Relaxed structures: PbO

Biaxial strain was applied to PbO in the (001) plane. Positive strain is tensile. The atoms and the rest of the lattice relaxed, so that the only stress is the imposed one.

PbO (P4/nmm), -0.5% biaxial strain in the (001) plane, relaxed in PBE+D3(BJ) (Quantum ESPRESSO) (doubtful):
{"group": "P4/nmm", "origin": 2, "cell": {"a": 4.011, "c": 5.011}, "sites": [["O", "2a", 0.25, 0.75, 0], ["Pb", "2c", 0.25, 0.25, 0.2383]]}

PbO (P4/nmm), -1% biaxial strain in the (001) plane, relaxed in PBE+D3(BJ) (Quantum ESPRESSO):
{"group": "P4/nmm", "origin": 2, "cell": {"a": 3.991, "c": 5.047}, "sites": [["O", "2a", 0.25, 0.75, 0], ["Pb", "2c", 0.25, 0.25, 0.2381]]}

PbO (P4/nmm), -1.5% biaxial strain in the (001) plane, relaxed in PBE+D3(BJ) (Quantum ESPRESSO):
{"group": "P4/nmm", "origin": 2, "cell": {"a": 3.97, "c": 5.084}, "sites": [["O", "2a", 0.25, 0.75, 0], ["Pb", "2c", 0.25, 0.25, 0.2378]]}

PbO (P4/nmm), -1.5% biaxial strain in the (001) plane, other dimensions held, relaxed in PBE+D3(BJ) (Quantum ESPRESSO):
{"group": "P4/nmm", "origin": 2, "cell": {"a": 3.97, "c": 4.978}, "sites": [["O", "2a", 0.25, 0.75, 0], ["Pb", "2c", 0.25, 0.25, 0.2422]]}
